Relaxed structures: HfZr2N3

The amount of Ta in HfZr2N3 was varied, by putting it in place of one Zr atom in cells of 24 and 12 atoms. In each cell the atoms and the lattice relaxed.

Ta substituting for Zr in HfZr2N3 (P-3m1), 12.5% Ta, relaxed in PBEsol (VASP):
{"group": "P3m1", "cell": {"a": 6.381, "c": 7.842}, "sites": [["Hf", "1c", "2/3", "1/3", 0.3371], ["Hf", "3d", 0.1662, 0.3325, 0.3366], ["N", "1a", 0, 0, 0.1758], ["N", "1b", "1/3", "2/3", 0.4961], ["N", "1c", "2/3", "1/3", 0.8357], ["N", "3d", 0.1636, 0.3272, 0.8318], ["N", "3d", 0.328, 0.164, 0.4992], ["N", "3d", 0.5002, 0.0004, 0.1757], ["Ta", "1a", 0, 0, 0.6696], ["Zr", "1b", "1/3", "2/3", 0.0007], ["Zr", "3d", 0.3323, 0.1662, 0.0014], ["Zr", "3d", 0.5002, 0.0003, 0.6691]]}

Ta substituting for Zr in HfZr2N3 (P-3m1), 25% Ta, relaxed in PBEsol (VASP):
12
Lattice="0.915 1.5898 -2.6009 -0.9167 1.5928 2.5985 14.7182 0.012 5.1851" pbc="T T T"
Zr 0.947 1.59 -2.533
N 4.643 1.593 -1.231
Zr 8.211 1.596 0.027
Hf 2.824 1.593 0.077
N 6.337 1.596 1.315
N 11.884 1.599 1.321
N 1.03 1.593 1.393
Hf 10.08 1.599 2.633
Ta 4.598 1.596 2.65
N 8.269 1.599 3.944
N 13.812 1.602 3.948
Zr 11.96 1.602 5.244
